Relaxed structures: Rb2NaTlF6

In Rb2NaTlF6, one Tl atom in 4 was replaced by In, Sn or Pb. All runs used one cell of 40 atoms, in which the atoms and the lattice relaxed.

Rb2NaTlF6 (Fm-3m), relaxed in r2SCAN:
{"group": "Fm-3m", "cell": {"a": 8.795}, "sites": [["F", "24e", 0, 0, 0.2542], ["Na", "4a", 0, 0, 0], ["Rb", "8c", 0.25, 0.25, 0.25], ["Tl", "4b", 0, 0, 0.5]]}

Rb2NaTlF6 (Fm-3m), relaxed in PBEsol:
{"group": "Fm-3m", "cell": {"a": 8.824}, "sites": [["F", "24e", 0, 0, 0.2547], ["Na", "4a", 0, 0, 0], ["Rb", "8c", 0.25, 0.25, 0.25], ["Tl", "4b", 0, 0, 0.5]]}

Rb2NaTlF6 (Fm-3m), relaxed in HSE12s:
{"group": "Fm-3m", "cell": {"a": 8.816}, "sites": [["F", "24e", 0, 0, 0.2572], ["Na", "4a", 0, 0, 0], ["Rb", "8c", 0.25, 0.25, 0.25], ["Tl", "4b", 0, 0, 0.5]]}

Rb2NaTlF6 (Fm-3m), relaxed in HSE06:
{"group": "Fm-3m", "cell": {"a": 8.879}, "sites": [["F", "24e", 0, 0, 0.2571], ["Na", "4a", 0, 0, 0], ["Rb", "8c", 0.25, 0.25, 0.25], ["Tl", "4b", 0, 0, 0.5]]}

In substituting for Tl in Rb2NaTlF6 (Fm-3m), 1 in 4, relaxed in r2SCAN:
{"group": "Pm-3m", "cell": {"a": 8.763}, "sites": [["F", "6e", 0, 0, 0.254], ["F", "6f", 0.2623, 0.5, 0.5], ["F", "12h", 0, 0.2467, 0.5], ["In", "1b", 0.5, 0.5, 0.5], ["Na", "1a", 0, 0, 0], ["Na", "3c", 0, 0.5, 0.5], ["Rb", "8g", 0.251, 0.251, 0.251], ["Tl", "3d", 0, 0, 0.5]]}

In substituting for Tl in Rb2NaTlF6 (Fm-3m), 1 in 4, relaxed in PBEsol:
{"group": "Pm-3m", "cell": {"a": 8.791}, "sites": [["F", "6e", 0, 0, 0.2545], ["F", "6f", 0.2627, 0.5, 0.5], ["F", "12h", 0, 0.2462, 0.5], ["In", "1b", 0.5, 0.5, 0.5], ["Na", "1a", 0, 0, 0], ["Na", "3c", 0, 0.5, 0.5], ["Rb", "8g", 0.2512, 0.2512, 0.2512], ["Tl", "3d", 0, 0, 0.5]]}

In substituting for Tl in Rb2NaTlF6 (Fm-3m), 1 in 4, relaxed in HSE12s:
{"group": "Pm-3m", "cell": {"a": 8.786}, "sites": [["F", "6e", 0, 0, 0.257], ["F", "6f", 0.2646, 0.5, 0.5], ["F", "12h", 0, 0.2438, 0.5], ["In", "1b", 0.5, 0.5, 0.5], ["Na", "1a", 0, 0, 0], ["Na", "3c", 0, 0.5, 0.5], ["Rb", "8g", 0.2512, 0.2512, 0.2512], ["Tl", "3d", 0, 0, 0.5]]}

In substituting for Tl in Rb2NaTlF6 (Fm-3m), 1 in 4, relaxed in HSE06:
{"group": "Pm-3m", "cell": {"a": 8.849}, "sites": [["F", "6e", 0, 0, 0.257], ["F", "6f", 0.2647, 0.5, 0.5], ["F", "12h", 0, 0.2439, 0.5], ["In", "1b", 0.5, 0.5, 0.5], ["Na", "1a", 0, 0, 0], ["Na", "3c", 0, 0.5, 0.5], ["Rb", "8g", 0.2512, 0.2512, 0.2512], ["Tl", "3d", 0, 0, 0.5]]}

Sn substituting for Tl in Rb2NaTlF6 (Fm-3m), 1 in 4, spin-polarized, relaxed in r2SCAN:
{"group": "Pm-3m", "cell": {"a": 8.825}, "sites": [["F", "6e", 0, 0, 0.2499], ["F", "6f", 0.2757, 0.5, 0.5], ["F", "12h", 0, 0.2509, 0.5], ["Na", "1a", 0, 0, 0], ["Na", "3c", 0, 0.5, 0.5], ["Rb", "8g", 0.2407, 0.2407, 0.2407], ["Sn", "1b", 0.5, 0.5, 0.5], ["Tl", "3d", 0, 0, 0.5]]}

Sn substituting for Tl in Rb2NaTlF6 (Fm-3m), 1 in 4, spin-polarized, relaxed in PBEsol:
{"group": "Pm-3m", "cell": {"a": 8.854}, "sites": [["F", "6e", 0, 0, 0.2503], ["F", "6f", 0.2755, 0.5, 0.5], ["F", "12h", 0, 0.25, 0.5], ["Na", "1a", 0, 0, 0], ["Na", "3c", 0, 0.5, 0.5], ["Rb", "8g", 0.2397, 0.2397, 0.2397], ["Sn", "1b", 0.5, 0.5, 0.5], ["Tl", "3d", 0, 0, 0.5]]}

Pb substituting for Tl in Rb2NaTlF6 (Fm-3m), 1 in 4, spin-polarized, relaxed in r2SCAN:
{"group": "Pm-3m", "cell": {"a": 8.83}, "sites": [["F", "6e", 0, 0, 0.2543], ["F", "6f", 0.2489, 0.5, 0.5], ["F", "12h", 0, 0.2448, 0.5], ["Na", "1a", 0, 0, 0], ["Na", "3c", 0, 0.5, 0.5], ["Pb", "1b", 0.5, 0.5, 0.5], ["Rb", "8g", 0.2484, 0.2484, 0.2484], ["Tl", "3d", 0, 0, 0.5]]}

Pb substituting for Tl in Rb2NaTlF6 (Fm-3m), 1 in 4, spin-polarized, relaxed in HSE12s:
{"group": "Pm-3m", "cell": {"a": 8.85}, "sites": [["F", "6e", 0, 0, 0.2572], ["F", "6f", 0.2516, 0.5, 0.5], ["F", "12h", 0, 0.2418, 0.5], ["Na", "1a", 0, 0, 0], ["Na", "3c", 0, 0.5, 0.5], ["Pb", "1b", 0.5, 0.5, 0.5], ["Rb", "8g", 0.2483, 0.2483, 0.2483], ["Tl", "3d", 0, 0, 0.5]]}

Pb substituting for Tl in Rb2NaTlF6 (Fm-3m), 1 in 4, spin-polarized, relaxed in HSE06:
{"group": "Pm-3m", "cell": {"a": 8.914}, "sites": [["F", "6e", 0, 0, 0.2571], ["F", "6f", 0.2515, 0.5, 0.5], ["F", "12h", 0, 0.2419, 0.5], ["Na", "1a", 0, 0, 0], ["Na", "3c", 0, 0.5, 0.5], ["Pb", "1b", 0.5, 0.5, 0.5], ["Rb", "8g", 0.2483, 0.2483, 0.2483], ["Tl", "3d", 0, 0, 0.5]]}
